Relaxed structures: P2WO8

In P2WO8, one P atom in 8 (site 2 of 2) was replaced by Si or As. All runs used one cell of 44 atoms, in which the atoms and the lattice relaxed.

P2WO8 (C2/m), relaxed in r2SCAN+rVV10:
{"group": "C2/m", "cell": {"a": 15.391, "b": 5.148, "c": 6.902, "beta": 102.55}, "sites": [["O", "4i", 0.0126, 0, 0.7554], ["O", "4i", 0.1267, 0.5, 0.8128], ["O", "4i", 0.2399, 0, 0.8814], ["O", "4i", 0.2424, 0, 0.3611], ["O", "8j", 0.112, 0.2648, 0.1088], ["O", "8j", 0.1142, 0.2621, 0.5012], ["P", "4i", 0.1594, 0.5, 0.6134], ["P", "4i", 0.1635, 0.5, 0.0469], ["W", "4i", 0.0996, 0, 0.2943]]}

P2WO8 (C2/m), relaxed in rVV10:
{"group": "C2/m", "cell": {"a": 15.505, "b": 5.212, "c": 6.994, "beta": 102.58}, "sites": [["O", "4i", 0.0141, 0, 0.7547], ["O", "4i", 0.1241, 0.5, 0.8109], ["O", "4i", 0.2409, 0, 0.8832], ["O", "4i", 0.2426, 0, 0.3588], ["O", "8j", 0.1101, 0.2649, 0.107], ["O", "8j", 0.1135, 0.2622, 0.5007], ["P", "4i", 0.1588, 0.5, 0.6134], ["P", "4i", 0.1622, 0.5, 0.0455], ["W", "4i", 0.0988, 0, 0.2936]]}

As substituting for P (site 2 of 2) in P2WO8 (C2/m), 1 in 8, relaxed in r2SCAN+rVV10:
44
Lattice="7.7559 -2.5822 -0.0707 -1.4566 5.1642 6.7805 -1.4556 -5.1606 6.7779" pbc="T T T"
O 7.156 -2.58 1.555
W 1.049 0 1.988
O 3.083 -0.005 2.519
As 4.701 -0.006 2.546
O 5.276 -3.931 3.335
O 0.956 -1.368 3.38
O 5.4 -1.286 3.367
O 0.953 1.365 3.385
P 1.579 -2.562 4.129
O 3.059 -2.494 4.247
W 5.189 -2.588 4.749
O -0.932 -0.074 5.221
O 0.824 -2.59 5.507
O 0.82 2.591 5.503
O 4.624 -6.371 5.889
O 2.356 -5.17 5.94
O 4.612 -3.948 5.922
O 4.708 -1.216 5.995
O 2.45 0.007 5.989
O 4.721 1.211 5.96
P 3.76 -5.17 6.344
P 3.845 0.009 6.423
P 1.019 -2.615 7.089
P 1.012 2.618 7.086
O 0.088 -3.794 7.514
O 0.195 -1.368 7.521
O 0.184 1.371 7.515
O 0.083 3.8 7.509
O 2.399 -2.68 7.575
O 2.39 2.678 7.581
O 4.127 -5.191 7.882
O 4.087 0.031 7.999
O 5.831 -2.583 8.348
W -0.276 0 8.769
O 1.822 0.01 9.194
P 3.298 0.012 9.356
O 3.944 -3.859 10.1
O 3.824 -1.224 10.087
O -0.375 -1.348 10.17
O -0.368 1.349 10.168
P 0.124 -2.6 10.906
O 1.604 -2.665 11.014
W 3.741 -2.569 11.494
O -2.377 0.077 11.959

As substituting for P (site 2 of 2) in P2WO8 (C2/m), 1 in 8, relaxed in rVV10:
44
Lattice="7.7936 -2.6166 -0.0836 -1.4746 5.2316 6.8755 -1.4729 -5.2288 6.8737" pbc="T T T"
O 7.155 -2.618 1.561
W 1.032 -0.002 2.008
O 3.089 -0.009 2.564
As 4.736 -0.006 2.575
O 5.311 -3.979 3.373
O 0.924 -1.389 3.42
O 5.463 -1.304 3.412
O 0.923 1.381 3.426
P 1.565 -2.591 4.184
O 3.06 -2.513 4.307
W 5.221 -2.621 4.811
O -0.915 -0.081 5.301
O 0.78 -2.625 5.572
O 0.775 2.624 5.567
O 4.653 -6.457 5.966
O 2.357 -5.239 6.033
O 4.641 -4.004 5.996
O 4.765 1.225 6.039
O 4.752 -1.233 6.083
O 2.462 0.008 6.08
P 3.779 -5.24 6.43
P 3.875 0.008 6.513
P 0.997 -2.652 7.179
P 0.988 2.652 7.174
O 0.05 -3.843 7.611
O 0.158 -1.392 7.619
O 0.144 1.393 7.611
O 0.043 3.847 7.602
O 2.393 -2.717 7.67
O 2.381 2.711 7.673
O 4.182 -5.264 7.988
O 4.14 0.033 8.112
O 5.818 -2.616 8.454
W -0.302 0.001 8.888
O 1.824 0.01 9.303
P 3.316 0.015 9.476
O 3.988 -3.902 10.232
O 3.844 -1.238 10.219
O -0.405 -1.366 10.307
O -0.398 1.366 10.309
P 0.09 -2.64 11.054
O 1.586 -2.713 11.169
W 3.755 -2.604 11.647
O -2.379 0.084 12.128
